Relaxed structures: BiPF10

Biaxial strain was applied to BiPF10 in the (010) plane. Positive strain is tensile. Indices refer to the conventional cell of the ordered crystal (P-1). The atoms and the rest of the lattice relaxed, so that the only stress is the imposed one.

BiPF10 (P-1), +1% biaxial strain in the (010) plane, relaxed in PBE+D3(BJ) (Quantum ESPRESSO):
{"group": "P-1", "cell": {"a": 5.24, "b": 5.352, "c": 7.444, "alpha": 108.32, "beta": 105.54, "gamma": 99.39}, "sites": [["Bi", "1g", 0, 0.5, 0.5], ["F", "2i", 0.03, 0.307, 0.1969], ["F", "2i", 0.1807, 0.1755, 0.917], ["F", "2i", 0.2135, 0.8482, 0.5079], ["F", "2i", 0.2725, 0.9639, 0.1362], ["F", "2i", 0.3501, 0.4305, 0.6334], ["P", "1a", 0, 0, 0]]}

BiPF10 (P-1), +2% biaxial strain in the (010) plane, relaxed in PBE+D3(BJ) (Quantum ESPRESSO):
{"group": "P-1", "cell": {"a": 5.292, "b": 5.352, "c": 7.508, "alpha": 105.73, "beta": 108.57, "gamma": 99.55}, "sites": [["Bi", "1f", 0.5, 0, 0.5], ["F", "2i", 0.1359, 0.8295, 0.8659], ["F", "2i", 0.1671, 0.8909, 0.1987], ["F", "2i", 0.2599, 0.2577, 0.08], ["F", "2i", 0.2852, 0.2003, 0.6321], ["F", "2i", 0.2983, 0.6605, 0.5113], ["P", "1a", 0, 0, 0]]}

BiPF10 (P-1), +3% biaxial strain in the (010) plane, relaxed in PBE+D3(BJ) (Quantum ESPRESSO):
{"group": "P-1", "cell": {"a": 5.344, "b": 5.353, "c": 7.5, "alpha": 104.74, "beta": 108.7, "gamma": 99.75}, "sites": [["Bi", "1f", 0.5, 0, 0.5], ["F", "2i", 0.1352, 0.8299, 0.8686], ["F", "2i", 0.166, 0.8925, 0.2013], ["F", "2i", 0.2568, 0.2563, 0.0767], ["F", "2i", 0.2881, 0.1975, 0.6319], ["F", "2i", 0.3026, 0.6614, 0.5153], ["P", "1a", 0, 0, 0]]}

BiPF10 (P-1), +3% biaxial strain in the (010) plane, other dimensions held, relaxed in PBE+D3(BJ) (Quantum ESPRESSO):
{"group": "P-1", "cell": {"a": 5.344, "b": 5.388, "c": 7.592, "alpha": 108.24, "beta": 105.54, "gamma": 99.41}, "sites": [["Bi", "1g", 0, 0.5, 0.5], ["F", "2i", 0.0301, 0.2947, 0.2038], ["F", "2i", 0.172, 0.1883, 0.9243], ["F", "2i", 0.2099, 0.8432, 0.5037], ["F", "2i", 0.2706, 0.9597, 0.1257], ["F", "2i", 0.3432, 0.4326, 0.6328], ["P", "1a", 0, 0, 0]]}
